Relaxed structures: CsRb3H4

One point defect at a time was put into CsRb3H4: H vacancy (next to 2 Cs and 4 Rb); Rb vacancy; H interstitial. The perfect cell has 32 atoms. Its lattice was held, and the atoms relaxed.

A neutral H vacancy (next to 2 Cs and 4 Rb) in CsRb3H4 (Pm-3m), 32-atom cell, spin-polarized, relaxed in PBEsol:
{"group": "I4/mmm", "cell": {"a": 12.061, "c": 12.061}, "sites": [["Cs", "4d", 0, 0.5, 0.25], ["Cs", "4e", 0, 0, 0.2445], ["H", "2a", 0, 0, 0], ["H", "4c", 0, 0.5, 0], ["H", "8h", 0.2475, 0.2475, 0], ["H", "16n", 0, 0.2508, 0.2489], ["Rb", "8f", 0.25, 0.25, 0.25], ["Rb", "8i", 0, 0.2488, 0], ["Rb", "8j", 0, 0.2616, 0.5]]}

A neutral Rb vacancy in CsRb3H4 (Pm-3m), 32-atom cell, spin-polarized, relaxed in PBEsol:
{"group": "I4/mmm", "cell": {"a": 12.061, "c": 12.061}, "sites": [["Cs", "8h", 0.2453, 0.2453, 0.5], ["H", "4d", 0, 0.5, 0.25], ["H", "4e", 0, 0, 0.2317], ["H", "8f", 0.25, 0.25, 0.25], ["H", "8i", 0, 0.2494, 0], ["H", "8j", 0, 0.2717, 0.5], ["Rb", "2a", 0, 0, 0], ["Rb", "4c", 0, 0.5, 0], ["Rb", "16n", 0, 0.2459, 0.2537]]}

A neutral H interstitial in CsRb3H4 (Pm-3m), 32-atom cell, spin-polarized, relaxed in PBEsol:
33
Lattice="6.0303 -6.0303 -6.0303 6.0303 6.0303 6.0303 6.0303 -6.0303 6.0303" pbc="T T T"
Rb 9.045 -6.032 -3.014
Rb 6.017 -3.015 -2.966
H 8.957 -3.018 -2.926
Rb 9.247 -9.045 -0.018
H 9.048 -6.03 0.017
Rb 3.064 -3.016 -0.011
H 6.03 -3.012 0
Rb 8.997 -3.016 0.014
H 12.06 -3.015 0.002
Cs 0.001 0 0
H 9.052 -0.007 0.016
Rb 12.08 -3.016 2.817
H 3.103 -3.018 2.928
H 6.047 -6.026 3.019
Rb 9.045 -6.032 3.015
H 12.045 -6.037 3.009
Rb 6.042 -3.015 2.966
H 6.046 -0.005 3.017
Rb 9.045 -0.001 3.015
H 12.043 0.003 3.011
H 9.084 -3.017 3.055
Rb 6.01 3.016 3.216
H 12.371 -3 5.72
H 9.043 -6.036 6.014
Cs 12.061 -5.957 6.027
H 6.03 -3.015 6.03
Rb 8.844 -3.017 6.049
Cs 12.06 -0.067 6.029
Cs 6.03 0.001 6.029
H 9.041 0.004 6.013
H 11.75 -3.01 6.34
H 15.037 -3.017 9.008
Rb 9.047 -0.004 9.043
